Relaxed structures from a DFT study of interstitial Mo in HfO2 (P42/nmc)

They can include metastable forms and reference structures, such as a clean host or a free molecule. Learned potentials proposed many of the starting structures, and made any amorphous part.

A periodic cell (Hf20MoO40, charge +4), relaxed in r2SCAN:
61
Lattice="3.5764 7.1528 -5.2019 3.5764 7.1528 5.2019 7.1528 -3.5764 -5.2019" pbc="T T T"
O 9.822 2.751 -7.942
O 7.973 4.479 -7.554
Hf 9.759 4.499 -6.505
Hf 6.258 4.545 -6.419
O 6.297 6.582 -5.515
O 6.298 2.703 -5.438
O 9.837 2.723 -5.426
O 9.86 6.261 -5.416
O 13.447 9.746 -5.419
O 8.064 0.923 -5.02
O 4.605 4.465 -4.999
O 8.069 4.494 -5.021
O 11.524 8.12 -4.936
O 8.202 8.103 -4.776
Hf 7.898 -0.77 -3.893
Hf 4.604 2.702 -3.917
Hf 8.069 2.71 -3.943
Hf 4.308 6.097 -3.881
Hf 8.242 6.179 -3.878
Hf 11.62 6.361 -3.91
Mo 6.263 8.048 -3.94
Hf 8.226 10.009 -3.89
Hf 11.626 9.852 -3.846
O 6.265 6.075 -3.137
O 6.283 10.006 -3.104
O 2.731 2.629 -2.959
O 6.256 -1.098 -2.802
O 9.798 2.596 -2.84
O 6.34 2.792 -2.84
O 9.879 6.475 -2.79
O 9.862 9.724 -2.772
O 7.975 0.837 -2.364
O 4.635 0.908 -2.399
O 4.442 4.455 -2.369
O 8.165 4.544 -2.37
O 4.847 8.04 -2.386
O 7.683 8.024 -2.405
O 8.123 11.656 -2.375
O 11.728 8.037 -2.349
Hf 2.714 0.915 -1.775
Hf 6.317 4.478 -1.416
Hf 6.254 11.65 -1.411
Hf 9.951 8.066 -1.3
Hf 6.3 0.965 -1.188
Hf 9.847 4.437 -1.183
Hf 2.718 4.505 -1.238
Hf 6.27 8.065 -0.895
O 2.616 2.357 -0.286
O 6.282 6.157 -0.264
O 6.235 9.968 -0.266
O 6.244 2.805 -0.224
O 9.848 6.294 -0.212
O 4.325 4.493 0.215
O 8.164 4.431 0.254
O 4.498 8.071 0.278
O 8.055 8.055 0.259
O 0.73 0.857 0.465
Hf 8.098 6.189 1.284
Hf 4.39 6.261 1.29
O 6.262 6.328 2.254
O 4.363 8.052 2.823

A periodic cell (Hf20MoO40, charge +4, atomic moments summing to 1.8 μB), relaxed in r2SCAN:
61
Lattice="3.5764 7.1528 -5.2019 3.5764 7.1528 5.2019 7.1528 -3.5764 -5.2019" pbc="T T T"
O 9.793 2.717 -8.01
O 8.018 4.493 -7.561
Hf 9.86 4.46 -6.567
Hf 6.27 4.493 -6.446
O 6.24 2.652 -5.456
O 9.86 2.709 -5.456
O 6.268 6.386 -5.475
O 9.812 6.243 -5.436
O 13.497 9.808 -5.437
O 8.085 0.933 -5.004
O 4.525 4.412 -4.994
O 8.017 4.425 -5.007
O 11.579 8.104 -4.979
O 8.047 8.048 -4.817
Hf 7.839 -0.722 -3.912
Hf 4.557 2.639 -3.9
Hf 8.047 2.68 -3.948
Hf 4.296 6.049 -3.9
Hf 8.258 6.081 -3.915
Hf 11.667 6.344 -3.913
Mo 6.265 8.046 -3.907
Hf 11.624 9.834 -3.866
Hf 8.223 10.044 -3.902
O 6.263 6.263 -2.996
O 6.258 9.827 -2.992
O 2.71 2.641 -2.894
O 6.201 -0.947 -2.818
O 9.779 2.636 -2.834
O 6.317 2.727 -2.834
O 9.895 6.311 -2.819
O 9.878 9.799 -2.807
O 8.021 0.81 -2.376
O 4.546 0.925 -2.355
O 4.458 4.497 -2.378
O 8.077 4.553 -2.377
O 11.655 8.024 -2.357
O 8.064 11.596 -2.378
O 4.601 8.045 -2.342
O 7.92 8.047 -2.338
Hf 2.683 0.894 -1.596
Hf 9.812 8.054 -1.365
Hf 6.289 0.893 -1.275
Hf 6.26 4.442 -1.336
Hf 9.807 4.471 -1.275
Hf 6.261 11.654 -1.335
Hf 2.675 4.444 -1.245
Hf 6.261 8.048 -1.014
O 2.69 2.554 -0.271
O 6.294 6.185 -0.257
O 6.23 9.91 -0.255
O 6.179 2.71 -0.235
O 9.864 6.271 -0.233
O 8.094 4.413 0.223
O 4.424 4.53 0.207
O 8.008 8.021 0.283
O 4.513 8.073 0.282
O 0.908 0.89 0.38
Hf 8.006 6.174 1.287
Hf 4.386 6.301 1.301
O 6.232 6.299 2.306
O 4.398 8.015 2.846

A periodic cell (Hf20MoO40, charge +2), relaxed in r2SCAN:
61
Lattice="3.5764 7.1528 -5.2019 3.5764 7.1528 5.2019 7.1528 -3.5764 -5.2019" pbc="T T T"
O 9.791 2.715 -8.04
O 8.017 4.503 -7.54
Hf 9.844 4.46 -6.576
Hf 6.271 4.477 -6.437
O 6.23 2.651 -5.477
O 9.871 2.713 -5.48
O 13.436 9.784 -5.462
O 9.83 6.211 -5.447
O 6.268 6.343 -5.408
O 8.082 0.937 -4.976
O 4.515 4.43 -4.984
O 8.018 4.424 -4.978
O 8.124 8.047 -4.929
O 11.549 8.064 -4.942
Hf 7.915 -0.771 -3.904
Hf 4.509 2.656 -3.91
Hf 8.047 2.68 -3.904
Hf 4.349 6.126 -3.91
Hf 8.181 6.132 -3.907
Hf 11.652 6.295 -3.904
Mo 6.262 8.044 -3.905
Hf 11.624 9.836 -3.912
Hf 8.174 9.968 -3.909
O 2.694 2.629 -2.854
O 9.82 2.606 -2.873
O 6.277 2.756 -2.871
O 6.262 6.183 -2.882
O 6.26 9.904 -2.877
O 6.219 -0.937 -2.829
O 9.877 6.301 -2.829
O 9.882 9.799 -2.837
O 4.527 0.92 -2.376
O 7.999 0.871 -2.352
O 4.425 4.477 -2.367
O 8.102 4.492 -2.354
O 4.559 8.042 -2.408
O 7.963 8.049 -2.405
O 8.098 11.615 -2.367
O 11.657 8.012 -2.336
Hf 2.683 0.892 -1.492
Hf 6.253 4.478 -1.365
Hf 9.828 8.057 -1.372
Hf 6.27 11.617 -1.367
Hf 6.253 0.886 -1.245
Hf 2.675 4.46 -1.236
Hf 9.844 4.478 -1.245
Hf 6.262 8.051 -1.119
O 6.239 2.733 -0.259
O 2.683 2.594 -0.201
O 6.287 6.206 -0.236
O 9.846 6.305 -0.246
O 6.236 9.892 -0.232
O 4.433 4.51 0.217
O 7.996 8.037 0.247
O 4.524 8.057 0.245
O 0.827 0.892 0.268
O 8.122 4.454 0.258
Hf 8.023 6.223 1.299
Hf 4.435 6.283 1.289
O 6.249 6.311 2.344
O 4.417 8.022 2.823

A periodic cell (Hf20MoO40), relaxed in r2SCAN:
61
Lattice="3.5764 7.1528 -5.2019 3.5764 7.1528 5.2019 7.1528 -3.5764 -5.2019" pbc="T T T"
O 9.821 2.711 -8.089
O 8.039 4.483 -7.58
Hf 9.857 4.468 -6.555
Hf 6.278 4.427 -6.507
O 6.268 6.228 -5.594
O 6.226 2.648 -5.499
O 9.87 2.722 -5.494
O 9.814 6.231 -5.466
O 13.458 9.805 -5.508
O 4.492 4.409 -5.065
O 8.065 0.966 -5.021
O 8.033 4.403 -5.021
O 11.523 8.085 -4.945
O 8.037 8.042 -4.788
Hf 8 -0.764 -3.971
Hf 4.407 6.138 -4.002
Hf 8.106 6.133 -3.967
Hf 8.104 9.962 -4.012
Hf 4.47 2.704 -3.891
Hf 8.048 2.685 -3.915
Hf 11.609 6.329 -3.885
Hf 11.62 9.838 -3.912
Mo 6.261 8.041 -3.396
O 6.247 5.898 -3.039
O 6.275 10.182 -3.026
O 2.654 2.558 -2.939
O 9.835 2.601 -2.916
O 6.26 2.76 -2.916
O 9.84 9.795 -2.892
O 6.283 -0.935 -2.85
O 9.827 6.283 -2.848
O 7.991 0.949 -2.359
O 4.38 4.402 -2.426
O 8.11 4.413 -2.359
O 11.634 8.027 -2.377
O 8.14 11.691 -2.427
O 4.528 0.932 -2.227
O 4.557 8.005 -2.159
O 7.965 8.046 -2.161
Hf 2.688 0.895 -1.354
Hf 6.215 4.454 -1.427
Hf 9.815 8.051 -1.353
Hf 6.31 11.647 -1.426
Hf 6.294 0.884 -1.264
Hf 2.666 4.525 -1.304
Hf 9.808 4.486 -1.265
Hf 6.261 8.048 -0.885
O 2.683 2.718 -0.389
O 6.216 2.717 -0.308
O 6.327 6.136 -0.272
O 9.86 6.289 -0.263
O 6.195 9.963 -0.268
O 4.451 4.54 0.137
O 8.146 4.436 0.256
O 0.908 0.904 0.416
O 8.041 8.036 0.409
O 4.482 8.063 0.41
Hf 4.476 6.244 1.316
Hf 8.072 6.194 1.318
O 6.294 6.369 2.26
O 4.424 7.985 2.98

A periodic cell (Hf20MoO40, charge +6), relaxed in r2SCAN:
61
Lattice="3.5764 7.1528 -5.2019 3.5764 7.1528 5.2019 7.1528 -3.5764 -5.2019" pbc="T T T"
O 9.717 2.643 -7.92
O 8.008 4.472 -7.586
Hf 6.235 4.543 -6.478
Hf 9.862 4.451 -6.536
O 6.097 6.473 -5.59
O 6.22 2.7 -5.434
O 9.831 2.698 -5.402
O 9.822 6.302 -5.409
O 13.512 9.866 -5.367
O 7.999 0.993 -5.099
O 8.021 4.492 -5.055
O 11.62 8.158 -5.053
O 4.447 4.38 -5.015
O 7.835 8.026 -4.752
O 4.45 8.011 -4.617
Hf 7.838 -0.644 -4.015
Hf 8.054 2.742 -4.002
Hf 11.689 6.388 -3.977
Hf 4.633 2.623 -3.89
Hf 8.361 6.086 -3.874
Mo 6.156 7.901 -3.935
Hf 8.189 10.032 -3.893
Hf 4.169 5.948 -3.835
Hf 11.562 9.819 -3.819
O 6.257 6.204 -3.226
O 6.211 9.59 -3.116
O 2.732 2.63 -2.982
O 6.278 -1.023 -2.807
O 6.374 2.669 -2.787
O 9.725 2.682 -2.783
O 9.955 6.241 -2.778
O 9.809 9.776 -2.767
O 8.114 0.741 -2.469
O 4.604 0.881 -2.368
O 4.469 4.45 -2.379
O 8.019 4.591 -2.41
O 11.609 8.001 -2.422
O 7.993 11.571 -2.412
O 7.866 7.865 -2.317
O 4.674 7.738 -2.246
Hf 2.702 0.909 -1.728
Hf 6.392 0.867 -1.382
Hf 6.247 4.354 -1.255
Hf 2.629 4.453 -1.274
Hf 9.761 4.456 -1.338
Hf 9.79 8.056 -1.336
Hf 6.26 11.729 -1.261
Hf 6.261 8.014 -0.929
O 2.468 2.508 -0.359
O 6.138 9.91 -0.352
O 6.274 6.129 -0.261
O 6.08 2.604 -0.191
O 9.841 6.228 -0.217
O 8.013 4.349 0.185
O 4.361 4.478 0.192
O 8.033 8.007 0.291
O 4.471 8.069 0.314
Hf 8.034 6.11 1.278
Hf 4.347 6.287 1.323
O 6.238 6.252 2.266
O 4.388 7.928 2.879

A periodic cell (Hf20MoO40, charge +1, atomic moments summing to 0.9 μB), relaxed in r2SCAN:
61
Lattice="3.5764 7.1528 -5.2019 3.5764 7.1528 5.2019 7.1528 -3.5764 -5.2019" pbc="T T T"
O 9.817 2.722 -8.072
O 8.032 4.482 -7.56
Hf 9.855 4.458 -6.564
Hf 6.277 4.45 -6.48
O 6.231 2.649 -5.491
O 9.867 2.718 -5.488
O 9.819 6.218 -5.455
O 6.254 6.257 -5.546
O 13.454 9.792 -5.491
O 8.069 0.951 -4.995
O 4.489 4.406 -5.034
O 8.03 4.415 -4.995
O 11.531 8.078 -4.94
O 8.07 8.039 -4.831
Hf 4.373 6.119 -3.978
Hf 8.145 9.976 -3.981
Hf 7.947 -0.76 -3.936
Hf 4.485 2.678 -3.885
Hf 8.048 2.683 -3.912
Hf 8.153 6.125 -3.934
Hf 11.632 6.321 -3.896
Hf 11.624 9.836 -3.906
Mo 6.262 8.043 -3.561
O 6.252 5.987 -3.006
O 6.269 10.098 -3.001
O 2.664 2.58 -2.92
O 9.825 2.59 -2.899
O 6.271 2.77 -2.898
O 9.853 9.789 -2.873
O 6.245 -0.932 -2.836
O 9.858 6.288 -2.835
O 7.982 0.915 -2.351
O 4.394 4.427 -2.407
O 8.118 4.446 -2.351
O 11.643 8.03 -2.359
O 8.127 11.664 -2.409
O 4.528 0.946 -2.279
O 4.569 8.041 -2.251
O 7.954 8.038 -2.251
Hf 2.686 0.895 -1.391
Hf 6.23 4.464 -1.414
Hf 9.819 8.06 -1.362
Hf 6.293 11.634 -1.413
Hf 2.668 4.497 -1.278
Hf 6.272 0.883 -1.247
Hf 9.828 4.485 -1.245
Hf 6.261 8.048 -0.98
O 2.693 2.687 -0.344
O 6.22 2.728 -0.29
O 6.319 6.169 -0.269
O 9.857 6.301 -0.253
O 6.203 9.927 -0.269
O 4.455 4.536 0.169
O 8.142 4.441 0.262
O 8.017 8.037 0.346
O 4.505 8.059 0.346
O 0.875 0.903 0.372
Hf 8.046 6.201 1.307
Hf 4.46 6.266 1.32
O 6.281 6.349 2.284
O 4.42 7.981 2.926

A periodic cell (Hf20MoO40, charge +3, atomic moments summing to 0.9 μB), relaxed in r2SCAN:
61
Lattice="3.5764 7.1528 -5.2019 3.5764 7.1528 5.2019 7.1528 -3.5764 -5.2019" pbc="T T T"
O 9.812 2.762 -8.024
O 8.011 4.5 -7.549
Hf 9.856 4.475 -6.576
Hf 6.279 4.523 -6.428
O 6.252 2.674 -5.478
O 9.868 2.726 -5.468
O 6.266 6.434 -5.457
O 13.462 9.789 -5.454
O 9.857 6.231 -5.436
O 8.092 0.943 -4.992
O 4.558 4.452 -4.988
O 8.024 4.459 -4.993
O 8.131 8.059 -4.866
O 11.56 8.097 -4.949
Hf 7.908 -0.744 -3.903
Hf 4.558 2.686 -3.912
Hf 8.068 2.701 -3.934
Hf 4.345 6.123 -3.901
Hf 8.222 6.142 -3.897
Hf 11.654 6.338 -3.904
Mo 6.267 8.056 -3.906
Hf 11.637 9.849 -3.886
Hf 8.197 9.991 -3.908
O 6.278 6.176 -2.969
O 6.27 9.929 -2.959
O 2.719 2.631 -2.893
O 9.818 2.603 -2.865
O 6.315 2.793 -2.873
O 6.24 -0.984 -2.822
O 9.89 6.365 -2.82
O 9.882 9.76 -2.836
O 4.585 0.927 -2.376
O 8 0.866 -2.359
O 4.437 4.488 -2.368
O 8.134 4.524 -2.36
O 4.652 8.045 -2.353
O 7.894 8.055 -2.368
O 8.116 11.629 -2.372
O 11.69 8.031 -2.342
Hf 2.713 0.91 -1.62
Hf 6.283 4.472 -1.384
Hf 9.845 8.071 -1.373
Hf 6.275 11.65 -1.379
Hf 6.291 0.906 -1.226
Hf 2.694 4.458 -1.227
Hf 9.848 4.484 -1.224
Hf 6.272 8.063 -0.995
O 6.23 2.752 -0.26
O 2.676 2.533 -0.248
O 6.299 6.188 -0.245
O 9.842 6.314 -0.234
O 6.245 9.933 -0.244
O 8.133 4.446 0.248
O 4.401 4.514 0.219
O 4.539 8.069 0.285
O 8.013 8.052 0.272
O 0.812 0.904 0.364
Hf 8.056 6.208 1.289
Hf 4.424 6.28 1.295
O 6.264 6.333 2.31
O 4.406 8.037 2.843

A periodic cell (Hf20MoO40, charge +5, atomic moments summing to 0.9 μB), relaxed in r2SCAN:
61
Lattice="3.5764 7.1528 -5.2019 3.5764 7.1528 5.2019 7.1528 -3.5764 -5.2019" pbc="T T T"
O 9.804 2.786 -7.927
O 7.966 4.497 -7.551
Hf 9.774 4.478 -6.486
Hf 6.25 4.583 -6.424
O 6.258 6.557 -5.579
O 6.299 2.738 -5.421
O 9.83 2.68 -5.406
O 9.856 6.29 -5.379
O 13.485 9.813 -5.389
O 8.017 0.933 -5.014
O 4.541 4.456 -4.997
O 8.101 4.497 -5.016
O 11.592 8.14 -4.964
O 8.081 8.086 -4.772
Hf 8.071 2.719 -3.952
Mo 6.253 8.039 -3.971
Hf 7.83 -0.726 -3.876
Hf 4.636 2.682 -3.916
Hf 4.261 6.067 -3.852
Hf 11.658 6.371 -3.929
Hf 8.271 10.037 -3.863
Hf 8.317 6.145 -3.848
Hf 11.634 9.847 -3.821
O 6.273 6.175 -3.214
O 6.275 9.892 -3.184
O 2.755 2.65 -2.984
O 6.231 -1.053 -2.757
O 9.782 2.635 -2.797
O 6.359 2.759 -2.805
O 9.881 9.712 -2.752
O 9.918 6.432 -2.747
O 8.023 0.803 -2.37
O 4.629 0.908 -2.411
O 4.467 4.493 -2.362
O 8.123 4.583 -2.367
O 4.816 8.022 -2.384
O 7.73 8.016 -2.409
O 8.089 11.617 -2.37
O 11.735 8.034 -2.349
Hf 2.715 0.919 -1.789
Hf 6.3 4.431 -1.33
Hf 9.935 8.08 -1.281
Hf 6.264 11.694 -1.321
Hf 6.323 0.926 -1.243
Hf 2.719 4.427 -1.227
Hf 9.83 4.467 -1.23
Hf 6.276 8.06 -0.932
O 2.61 2.424 -0.365
O 6.333 6.17 -0.292
O 6.207 9.947 -0.299
O 6.204 2.728 -0.2
O 9.85 6.267 -0.18
O 8.109 4.405 0.238
O 4.406 4.504 0.212
O 8.085 8.06 0.241
O 4.474 8.066 0.256
O 0.826 0.878 0.478
Hf 8.062 6.174 1.269
Hf 4.356 6.286 1.294
O 6.238 6.318 2.228
O 4.37 8.054 2.808

A periodic cell (Hf48MoO96, charge +4), relaxed in r2SCAN:
145
Lattice="0 -7.1528 10.4038 7.1528 -10.7293 0 7.1528 10.7293 0" pbc="T T T"
O 8.134 -6.211 0.225
O 4.382 -2.732 0.219
O 4.349 4.512 0.23
O 8.124 7.969 0.209
O 4.479 -6.305 0.272
O 11.618 -2.658 0.306
O 8.021 -2.644 0.305
O 7.978 0.891 0.291
O 11.694 0.886 0.289
O 8.053 4.427 0.271
O 7.873 -9.869 0.534
O 4.601 0.907 0.505
Hf 7.912 -7.89 1.294
Hf 4.477 -4.526 1.285
Hf 8.044 -4.421 1.296
Hf 11.621 -4.425 1.303
Hf 0.73 -1.099 1.295
Hf 4.611 -1.058 1.303
Hf 8.067 -0.88 1.338
Hf 11.599 -0.887 1.329
Mo 2.667 0.875 1.311
Hf 8.072 2.665 1.333
Hf 11.612 2.663 1.33
Hf 4.622 2.853 1.306
Hf 8.041 6.191 1.298
O 9.848 -7.927 2.119
O 2.66 -1.065 2.096
O 6.26 -4.488 2.324
O 9.829 -4.513 2.338
O 2.685 -4.44 2.296
O 9.842 2.68 2.338
O 6.256 6.226 2.322
O 6.236 -8.128 2.389
O 9.837 -0.921 2.367
O 6.288 -0.813 2.392
O 13.374 -0.843 2.396
O 6.289 2.598 2.393
O 8.366 -9.846 2.91
O 4.472 -6.269 2.865
O 8.022 -6.309 2.879
O 0.852 -2.679 2.859
O 4.504 -2.654 2.86
O 8.042 -2.689 2.888
O 11.623 -2.709 2.89
O 4.136 0.847 2.887
O 8.077 0.887 2.894
O 11.609 0.882 2.891
O 4.501 4.429 2.886
O 8.054 4.458 2.869
Hf 6.237 -9.843 3.92
Hf 2.69 -6.302 3.914
Hf 6.242 -6.256 3.929
Hf 9.836 -6.179 3.886
Hf 2.679 -2.761 3.871
Hf 6.26 -2.69 3.942
Hf 13.401 -2.681 3.946
Hf 9.831 -2.648 3.905
Hf 6.304 0.879 3.932
Hf 9.846 0.887 3.913
Hf 6.285 4.478 3.938
Hf 2.687 0.896 4.343
O 6.339 -11.616 4.946
O 2.687 -4.496 4.879
O 6.245 -4.479 4.941
O 13.432 -4.471 4.942
O 9.837 -4.44 4.936
O 6.19 -0.896 4.945
O 9.835 2.639 4.923
O 6.303 -8.057 4.952
O 9.849 -7.936 4.986
O 2.688 -0.997 4.982
O 9.834 -0.88 4.969
O 6.22 2.676 4.953
O 4.571 -9.852 5.438
O 7.944 0.877 5.44
O 4.48 -6.286 5.468
O 8.029 -6.22 5.491
O 11.653 -6.212 5.495
O 0.878 -2.715 5.464
O 4.498 -2.718 5.467
O 8.029 -2.663 5.477
O 11.652 -2.657 5.477
O 8.038 4.447 5.472
O 8.102 -9.831 5.567
O 4.431 0.896 5.56
Hf 8.034 -11.692 6.538
Hf 4.545 -8.081 6.486
Hf 8.05 -7.982 6.537
Hf 11.625 -7.976 6.53
Hf 0.828 -4.475 6.482
Hf 4.543 -4.477 6.482
Hf 8.069 -4.442 6.502
Hf 11.616 -4.435 6.506
Hf 4.487 -0.962 6.535
Hf 8.059 -0.89 6.515
Hf 11.624 -0.886 6.519
Hf 7.979 2.65 6.49
O 6.248 -11.637 7.544
O 2.688 -8.01 7.458
O 2.685 -4.518 7.455
O 6.314 -4.421 7.542
O 13.369 -4.424 7.544
O 6.278 -0.912 7.541
O 9.841 -0.757 7.538
O 9.837 -11.757 7.561
O 6.299 -8.09 7.555
O 9.84 -8.049 7.573
O 9.841 -4.498 7.552
O 6.224 2.631 7.554
O 0.788 -6.268 8.046
O 4.586 -6.255 8.04
O 8.035 -13.442 8.065
O 8.076 -9.902 8.12
O 4.481 -9.792 8.053
O 8.048 -6.283 8.102
O 11.634 -6.287 8.103
O 4.484 -2.716 8.07
O 8.099 -2.634 8.068
O 11.582 -2.641 8.069
O 4.445 0.814 8.116
O 8.047 0.934 8.051
Hf 2.689 -6.262 8.676
Hf 6.232 -13.402 9.068
Hf 2.691 -9.927 9.076
Hf 6.282 -9.855 9.078
Hf 9.84 -9.784 9.135
Hf 9.842 -6.271 9.1
Hf 6.293 -2.672 9.056
Hf 9.84 -2.75 9.14
Hf 2.679 -2.572 9.081
Hf 6.245 0.856 9.063
Hf 6.312 -6.26 9.162
Hf 13.368 -6.278 9.168
O 6.311 -15.171 10.146
O 6.253 -11.631 10.136
O 9.816 -11.562 10.132
O 2.678 -7.724 10.125
O 2.626 -4.827 10.143
O 6.213 -4.428 10.149
O 9.853 -0.957 10.096
O 6.244 -0.914 10.138
O 6.201 -8.08 10.152
O 13.443 -8.109 10.15
O 9.834 -8.013 10.188
O 9.838 -4.522 10.167

A periodic cell (Hf48MoO96, charge +2), relaxed in r2SCAN:
145
Lattice="0 -7.1528 10.4038 7.1528 -10.7293 0 7.1528 10.7293 0" pbc="T T T"
O 4.472 -6.276 0.281
O 8.074 -6.207 0.254
O 4.447 -2.735 0.251
O 8.05 -2.663 0.281
O 11.623 -2.664 0.282
O 0.833 0.895 0.299
O 4.537 0.896 0.301
O 8.021 0.895 0.279
O 11.652 0.895 0.279
O 4.447 4.523 0.253
O 8.049 4.453 0.281
O 8.074 7.996 0.251
Hf 7.92 -7.911 1.304
Hf 4.472 -4.513 1.306
Hf 8.048 -4.426 1.305
Hf 11.625 -4.426 1.305
Hf 0.767 -1.029 1.301
Hf 4.6 -1.029 1.3
Hf 8.081 -0.884 1.297
Hf 11.592 -0.884 1.298
Mo 2.684 0.894 1.302
Hf 8.079 2.673 1.3
Hf 11.593 2.673 1.3
Hf 4.6 2.819 1.304
Hf 8.048 6.217 1.306
O 9.837 -7.985 2.308
O 6.261 -4.472 2.315
O 9.836 -4.51 2.321
O 2.684 -4.428 2.318
O 2.684 -0.961 2.303
O 9.836 -0.9 2.335
O 9.836 2.688 2.331
O 6.26 6.258 2.314
O 6.207 -8.06 2.353
O 6.314 -0.88 2.35
O 13.359 -0.879 2.35
O 6.313 2.67 2.353
O 8.124 -9.836 2.831
O 4.397 0.892 2.832
O 8.02 -6.289 2.877
O 4.458 -6.234 2.881
O 0.867 -2.652 2.873
O 4.501 -2.653 2.872
O 8.06 -2.707 2.885
O 11.613 -2.707 2.885
O 8.062 0.895 2.89
O 11.611 0.894 2.89
O 4.5 4.441 2.878
O 8.062 4.495 2.881
Hf 6.256 -9.836 3.885
Hf 2.683 -6.259 3.919
Hf 6.236 -6.256 3.924
Hf 9.836 -6.24 3.889
Hf 2.684 -2.698 3.889
Hf 6.278 -2.679 3.925
Hf 9.836 -2.68 3.911
Hf 13.395 -2.679 3.925
Hf 6.263 0.893 3.885
Hf 9.836 0.898 3.917
Hf 6.284 4.473 3.924
Hf 2.684 0.9 4.086
O 6.289 -11.609 4.918
O 6.278 -8.058 4.926
O 2.684 -4.469 4.919
O 6.251 -4.468 4.929
O 9.836 -4.465 4.92
O 13.423 -4.468 4.929
O 6.231 -0.88 4.918
O 9.837 -0.892 4.935
O 6.242 2.671 4.926
O 9.836 2.678 4.933
O 9.837 -8 4.959
O 2.684 -0.933 4.958
O 4.494 -9.837 5.475
O 8.092 -9.832 5.481
O 4.484 -6.264 5.474
O 8.039 -6.242 5.485
O 11.634 -6.242 5.486
O 0.889 -2.691 5.479
O 4.478 -2.691 5.479
O 8.034 -2.673 5.483
O 11.639 -2.673 5.483
O 4.428 0.897 5.481
O 8.026 0.892 5.475
O 8.036 4.465 5.474
Hf 8.053 -11.641 6.508
Hf 4.492 -8.056 6.499
Hf 8.05 -8.024 6.51
Hf 11.623 -8.025 6.51
Hf 0.874 -4.469 6.497
Hf 4.493 -4.469 6.498
Hf 8.05 -4.461 6.505
Hf 11.622 -4.461 6.505
Hf 4.466 -0.912 6.508
Hf 8.055 -0.887 6.506
Hf 11.618 -0.887 6.506
Hf 8.028 2.673 6.499
O 6.257 -11.625 7.52
O 9.836 -11.645 7.54
O 6.271 -8.052 7.529
O 2.683 -8.007 7.526
O 9.836 -8.041 7.538
O 2.683 -4.506 7.524
O 6.274 -4.458 7.531
O 9.836 -4.48 7.525
O 13.399 -4.458 7.531
O 6.263 -0.896 7.52
O 9.837 -0.862 7.529
O 6.249 2.677 7.529
O 0.855 -6.254 8.049
O 4.511 -6.254 8.05
O 8.057 -13.425 8.081
O 4.462 -9.811 8.08
O 8.052 -9.847 8.079
O 8.043 -6.266 8.092
O 11.63 -6.266 8.092
O 4.463 -2.695 8.081
O 8.059 -2.671 8.082
O 11.614 -2.671 8.082
O 4.468 0.883 8.079
O 8.058 0.918 8.08
Hf 2.683 -6.256 8.923
Hf 6.256 -13.394 9.08
Hf 6.263 -9.851 9.077
Hf 2.684 -9.846 9.127
Hf 9.836 -9.827 9.096
Hf 6.263 -6.258 9.118
Hf 9.836 -6.263 9.093
Hf 13.409 -6.258 9.117
Hf 2.683 -2.665 9.128
Hf 6.263 -2.664 9.08
Hf 9.836 -2.692 9.105
Hf 6.258 0.879 9.077
O 6.289 -15.174 10.137
O 6.261 -11.622 10.114
O 9.836 -11.6 10.119
O 6.23 -8.072 10.135
O 13.442 -8.072 10.135
O 9.836 -8.033 10.14
O 9.837 -4.486 10.134
O 6.232 -4.444 10.137
O 6.261 -0.892 10.113
O 9.836 -0.915 10.114
O 2.685 -7.969 10.174
O 2.685 -4.545 10.176
